Trigonal CeSnS2 from first principles

CeSnS2 was built from CeTiS2 (R-3m; itself made from CeO by substitution) by replacing Ti by Sn.

PBEsol: plane-wave DFT (VASP), gave the structure
SevenNet-l3i5: machine-learned potential, relaxed for itself
r2SCAN: meta-GGA DFT (VASP), at the PBEsol geometry

Computing times, on virtual CPUs of a shared server
Method | k-points | One run
PBEsol (VASP) | 11×11×11 | 2.1 min on 4 CPUs
r2SCAN (VASP) | 11×11×11 | 9.4 min on 4 CPUs
SevenNet-l3i5 | n/a | under 1 s on 1 CPU
One run is the wall time to compute the 4-atom cell from scratch, at fixed geometry with those k-points, plus any analysis of its bands, orbitals and charges, which differs between methods.

A machine-learned potential finds that this structure, once disturbed, distorts and gains at least 159 meV per atom. The density of states is a broadened average over interpolated bands, and can be 20% or more from the value at the Fermi level itself. The formation energy's elemental references include the S8 molecule. Bulk CeSnS2 was computed with parallel spins. At its relaxed geometry under PBEsol, one antiparallel start ends about 40 meV per magnetic atom higher, and no other order was tried.

The crystal is trigonal (R-3m). Its primitive cell in JSON:
{"lattice_angstrom": [[-1.9891, 3.4452, 0.0], [1.9891, 3.4452, 0.0], [-1.9891, -1.1484, -6.8993]], "species": ["S", "S", "Sn", "Ce"], "fractional": [[0.752, 0.4959, 0.7439], [0.248, 0.5041, 0.2561], [0.0, 0.0, 0.0], [0.5, 0.0, 0.5]]}

Method | Formation energy (eV/atom) | Spin moment per atom (μB) | Volume per atom (Å³) | Density of states at E_F (states/eV per atom)
PBEsol | −1.092 | 0.37 | 23.64 | 1.50
SevenNet-l3i5 | −1.124 | n/a | 26.47 | n/a
r2SCAN | n/a | 0.44 | n/a | 0.81

It has no band gap in PBEsol, and the states at the Fermi level are mainly Ce f. In GPAW, PBEsol gives a density of states at E_F of 2.00 states/eV per atom. PBE in the program GPAW disagrees on the density of states at E_F, giving 1.96 states/eV per atom. Local-orbital PBEsol in the program CP2K has no result, as it didn't converge within the allowed steps.

At 0 K, SevenNet-l3i5 finds it unstable against strain.